Relaxed structures: Sr2CuO3

In Sr2CuO3, one Cu atom in 5 was replaced by Zr, Hf or Ta. All runs used one cell of 30 atoms, in which the atoms and the lattice relaxed.

Zr substituting for Cu in Sr2CuO3 (Immm), 1 in 5, relaxed in r2SCAN:
{"group": "C2/m", "cell": {"a": 11.26, "b": 12.851, "c": 8.066, "beta": 129.79}, "sites": [["Cu", "4i", 0.0966, 0.5, 0.3982], ["Cu", "4i", 0.1924, 0, 0.8092], ["O", "2c", 0, 0, 0.5], ["O", "4g", 0, 0.1597, 0], ["O", "4i", 0.0993, 0.5, 0.8949], ["O", "4i", 0.204, 0, 0.3024], ["O", "8j", 0.1001, 0.3422, 0.4008], ["O", "8j", 0.1994, 0.1549, 0.8024], ["Sr", "4g", 0, 0.3563, 0], ["Sr", "8j", 0.1086, 0.1479, 0.4192], ["Sr", "8j", 0.1897, 0.349, 0.7943], ["Zr", "2a", 0, 0, 0]]}

Zr substituting for Cu in Sr2CuO3 (Immm), 1 in 5, relaxed in PBEsol:
{"group": "C2/m", "cell": {"a": 11.18, "b": 12.743, "c": 8.009, "beta": 129.7}, "sites": [["Cu", "4i", 0.0967, 0.5, 0.3991], ["Cu", "4i", 0.1917, 0, 0.8097], ["O", "2c", 0, 0, 0.5], ["O", "4g", 0, 0.1603, 0], ["O", "4i", 0.0992, 0.5, 0.8943], ["O", "4i", 0.2044, 0, 0.3024], ["O", "8j", 0.1001, 0.3418, 0.4008], ["O", "8j", 0.1991, 0.1552, 0.8025], ["Sr", "4g", 0, 0.3567, 0], ["Sr", "8j", 0.1089, 0.1478, 0.4196], ["Sr", "8j", 0.1896, 0.349, 0.7942], ["Zr", "2a", 0, 0, 0]]}

Hf substituting for Cu in Sr2CuO3 (Immm), 1 in 5, relaxed in r2SCAN:
{"group": "C2/m", "cell": {"a": 11.28, "b": 12.825, "c": 8.076, "beta": 129.99}, "sites": [["Cu", "4i", 0.0968, 0.5, 0.3979], ["Cu", "4i", 0.1924, 0, 0.8092], ["Hf", "2a", 0, 0, 0], ["O", "2c", 0, 0, 0.5], ["O", "4g", 0, 0.1591, 0], ["O", "4i", 0.0994, 0.5, 0.8954], ["O", "4i", 0.2035, 0, 0.3019], ["O", "8j", 0.0999, 0.3431, 0.4003], ["O", "8j", 0.2001, 0.1553, 0.802], ["Sr", "4g", 0, 0.3559, 0], ["Sr", "8j", 0.1076, 0.1479, 0.4178], ["Sr", "8j", 0.1908, 0.3495, 0.7954]]}

Hf substituting for Cu in Sr2CuO3 (Immm), 1 in 5, relaxed in PBEsol:
{"group": "C2/m", "cell": {"a": 11.196, "b": 12.722, "c": 8.018, "beta": 129.85}, "sites": [["Cu", "4i", 0.0969, 0.5, 0.3988], ["Cu", "4i", 0.1918, 0, 0.8097], ["Hf", "2a", 0, 0, 0], ["O", "2c", 0, 0, 0.5], ["O", "4g", 0, 0.1598, 0], ["O", "4i", 0.0994, 0.5, 0.8948], ["O", "4i", 0.204, 0, 0.302], ["O", "8j", 0.1, 0.3425, 0.4004], ["O", "8j", 0.1996, 0.1555, 0.8021], ["Sr", "4g", 0, 0.3564, 0], ["Sr", "8j", 0.108, 0.1478, 0.4184], ["Sr", "8j", 0.1905, 0.3494, 0.7952]]}

Ta substituting for Cu in Sr2CuO3 (Immm), 1 in 5, relaxed in r2SCAN:
{"group": "C2/m", "cell": {"a": 11.343, "b": 12.764, "c": 8.123, "beta": 130.34}, "sites": [["Cu", "4i", 0.0978, 0.5, 0.3976], ["Cu", "4i", 0.1946, 0, 0.8061], ["O", "2c", 0, 0, 0.5], ["O", "4g", 0, 0.1537, 0], ["O", "4i", 0.0999, 0.5, 0.9014], ["O", "4i", 0.1957, 0, 0.291], ["O", "8j", 0.1013, 0.343, 0.4023], ["O", "8j", 0.2009, 0.1573, 0.8012], ["Sr", "4g", 0, 0.3562, 0], ["Sr", "8j", 0.1069, 0.1477, 0.4186], ["Sr", "8j", 0.1897, 0.351, 0.7967], ["Ta", "2a", 0, 0, 0]]}

Ta substituting for Cu in Sr2CuO3 (Immm), 1 in 5, relaxed in PBEsol:
{"group": "C2/m", "cell": {"a": 11.259, "b": 12.666, "c": 8.065, "beta": 130.27}, "sites": [["Cu", "4i", 0.0984, 0.5, 0.399], ["Cu", "4i", 0.1935, 0, 0.8076], ["O", "2c", 0, 0, 0.5], ["O", "4g", 0, 0.1544, 0], ["O", "4i", 0.0991, 0.5, 0.8998], ["O", "4i", 0.1965, 0, 0.2921], ["O", "8j", 0.1014, 0.3427, 0.4024], ["O", "8j", 0.2009, 0.1577, 0.8016], ["Sr", "4g", 0, 0.3566, 0], ["Sr", "8j", 0.1072, 0.1476, 0.4194], ["Sr", "8j", 0.1897, 0.3509, 0.7968], ["Ta", "2a", 0, 0, 0]]}
